Crystal record: LuCr3Fe4O12 (C2/m)

The starting structure is that of LuFe4Cu3O12 (Im-3), with Cu replaced by Cr.

VASP relaxed the atoms and the lattice in PBE+U, with PBE PAW potentials (O, Cr_pv, Fe_pv, Lu_3), a 520 eV cutoff, Gaussian smearing of 0.05 eV, U = 3.7 eV on Cr d, U = 5.3 eV on Fe d and 4×4×4 k-points along the computed cell's own vectors. r2SCAN was run once at that geometry, with no U, from the same starting spins. Its potential for Cr has the 3p shell in the core. The spins are collinear and spin–orbit coupling is left out, so no moment has an orbital part. An atom's moment is the part within a sphere round it, so the atoms' moments needn't add up to the cell's. In a test, such moments on V to Ni lay typically 0.2 to 0.4 μB from measured ordered moments. In a test, a search of spin orders like the one below ended with antiparallel spins for three in four known antiferromagnets, and with parallel ones for seven in eight ferromagnets.

Computing times, on virtual CPUs of a shared server
Method | k-points | Work | Runs | Total CPU time
PBE+U (VASP) | 4×4×4 | 1 cell of 20 atoms, relaxed | 17 | 15 h
r2SCAN (VASP) | 4×4×4 | 1 cell of 20 atoms, fixed geometry | 1 | 62 min
A total includes any relaxation, mostly from another method's geometry, and further runs for band edges, spin states, other properties or references, whose cells and meshes can differ.

A machine-learned potential finds that the relaxed structure, once disturbed, distorts and gains about 80 meV per atom or more. With the Lu_3 pseudopotential, Lu's bonds to O and F come out up to about 1% shorter than in all-electron runs with the same functional, and volumes up to 4% smaller. The PBE+U formation energy is against the pure elements, each relaxed by the same method but with no U on Cr or Fe. It includes the fitted corrections of Wang et al. (2021) that the Materials Project uses: −0.687 eV for each O, −1.999 eV for each Cr and −2.256 eV for each Fe. In a test on known compounds, such values lay typically 0.05 eV per atom from measured enthalpies, and over 0.18 in one case of ten. It doesn't show whether the crystal is stable against other compounds.

The crystal is monoclinic (C2/m). Its 20-atom cell in extended XYZ format, in Å:
20
Lattice="-3.7165 3.8739 3.7697 3.6338 -3.8739 3.687 3.7165 3.8739 -3.7697" pbc="T T T"
O 2.667 3.874 -1.653
O 0.967 0 5.34
O 2.065 3.874 1.049
O 1.568 0 2.638
O 3.699 -1.447 2.314
O -0.065 5.321 1.373
O 3.699 1.447 2.314
O -0.065 2.427 1.373
O -1.598 2.613 3.785
O 5.232 1.261 -0.098
O 1.516 2.613 3.671
O 2.118 1.261 0.016
Cr 0 3.874 0
Cr 3.675 0 -0.041
Cr -0.041 0 3.728
Fe 1.858 1.937 -1.885
Fe -1.858 1.937 1.885
Fe 1.817 -1.937 1.844
Fe 1.817 1.937 1.844
Lu 0 0 0

Spin moments in μB, in the same order of atoms:
PBE+U: 0.16 0.16 −0.13 −0.13 −0.02 −0.02 −0.02 −0.02 −0.04 −0.04 −0.04 −0.04 2.99 3.03 −2.95 4.26 4.26 −4.24 −4.24 0.03
r2SCAN: 0.16 0.16 −0.10 −0.10 −0.02 −0.02 −0.02 −0.02 −0.05 −0.05 −0.05 −0.05 2.87 3.00 −2.96 4.03 4.03 −3.95 −3.95 0.02

Net spin moment of the 20-atom cell: PBE+U gives 3.00 μB, r2SCAN gives 2.97 μB
Formation energy: PBE+U gives −2.021 eV/atom
Volume: PBE+U gives 10.61 Å³ per atom

In PBE+U the state given has antiparallel spins that don't cancel, and a gap at the computed k-points. Its spins started with sizes of 4 μB on Cr and 5 μB on Fe. The crystal was first relaxed from a start with parallel spins, and two other patterns of signs were then tried at that geometry. The lower lay 90 meV per atom of Cr or Fe below the first state, so it was relaxed in its turn and is the one given. The first had parallel spins, with a net moment of 29.00 μB for this cell. An order that wasn't tried may lie lower. The relaxation kept the symmetry of the atoms and their starting spins. Any distortions of under 0.02 Å were then averaged out. The crystal started in the space group Im-3 and ended in C2/m. That change may belong to this one state at 0 K, and need not be seen in a sample.